Tetragonal TaCu2Al5 from first principles

This crystal was derived from TaNi2Al5 (I4/mmm) by replacing Ni by Cu.

Structure relaxed by r2SCAN in our DFT code. Relaxed separately: the hybrid HSE06 (our DFT code), PBEsol (our DFT code) and the machine-learned potential MACE-MPA-0.

Computing times, on virtual CPUs of a shared Intel Xeon server
Method | k-points | One run
r2SCAN (our DFT code) | 9×9×9 | 88 s on 1 CPU
PBEsol (our DFT code) | 9×9×9 | 66 s on 1 CPU
SCAN+rVV10 (VASP) | 9×9×9 | not given
r2SCAN+rVV10 (our DFT code) | 9×9×9 | 64 s on 1 CPU
HISS (our DFT code) | 7×7×7 | 87 s on 4 CPUs
HSE06 (our DFT code) | 7×7×7 | 1.7 min on 4 CPUs
MACE-MPA-0 | n/a | under 1 s on 1 CPU
One run is the wall time to compute the 8-atom cell from scratch, at fixed geometry with those k-points, plus any analysis of its bands, orbitals and charges, which differs between methods.

HSE06 tends to make a metal's bands too wide and its moments too large, so a GGA is often nearer to measurement. The density of states is a broadened average over interpolated bands, and can be 20% or more from the value at the Fermi level itself.

The crystal is tetragonal (I4/mmm). Its primitive cell in POSCAR format:
TaCu2Al5
1.0
0 -3.8851 0
-3.8851 0 0
1.9425 -1.9425 -7.6193
Al Cu Ta
5 2 1
Direct
0.5 0.5 0
0.6375 0.8625 0.7249
0.3625 0.1375 0.2751
0.1375 0.3625 0.7249
0.8625 0.6375 0.2751
0.2542 0.7458 0.4916
0.7458 0.2542 0.5084
0 0 0

Property | r2SCAN | HSE06 | PBEsol | MACE-MPA-0
Formation energy (eV/atom) | −0.213 | −0.207 | −0.190 | −0.237
Volume per atom (Å³) | 14.38 | 14.60 | 14.34 | 14.43
Bulk modulus (GPa) | 133 | n/a | 129 | 143
Density of states at E_F (states/eV per atom) | 0.35 | 0.31 | 0.38 | n/a
Shear modulus (GPa) | 58 | n/a | 56 | 65
Debye temperature from elasticity (K) | 411 | n/a | 404 | 438
Highest phonon at Γ (cm⁻¹) | n/a | 354 | 348 | 330

It has no band gap in r2SCAN, and the states at the Fermi level are mainly Ta d and Al p. It has none in HISS or HSE06 either.

At 0 K, PBEsol finds no imaginary vibration at the zone centre.